Relaxed structures: Ta3Nb3Pb2

In Ta3Nb3Pb2, every Pb atom was replaced by Ga, In or Sn. Each began in the structure of Ta3Nb3Pb2, and the atoms and the lattice relaxed within its symmetry.

Ta3Nb3Ga2 (Pmm2), held on the lattice of Ta3Nb3Pb2, relaxed in PBEsol (VASP):
{"group": "Pmm2", "cell": {"a": 5.264, "b": 5.348, "c": 5.312}, "sites": [["Ga", "1a", 0, 0, 0.0024], ["Ga", "1d", 0.5, 0.5, 0.4977], ["Nb", "1c", 0.5, 0, 0.254], ["Nb", "2f", 0.247, 0.5, 0.9979], ["Ta", "1c", 0.5, 0, 0.7454], ["Ta", "2g", 0, 0.2482, 0.5023]]}
